Relaxed structures: InScO3

In InScO3, every In atom was replaced by Ga or Lu. Each began in the structure of InScO3, and the atoms and the lattice relaxed within its symmetry.

LuScO3 (R3m), held on the lattice of InScO3, relaxed in PBEsol (VASP):
{"group": "R3m", "cell": {"a": 3.424, "c": 18.897}, "sites": [["Lu", "3a", 0, 0, 0.1889], ["O", "3a", 0, 0, 0.0335], ["O", "3a", 0, 0, 0.5823], ["O", "3a", 0, 0, 0.8059], ["Sc", "3a", 0, 0, 0.6924]]}
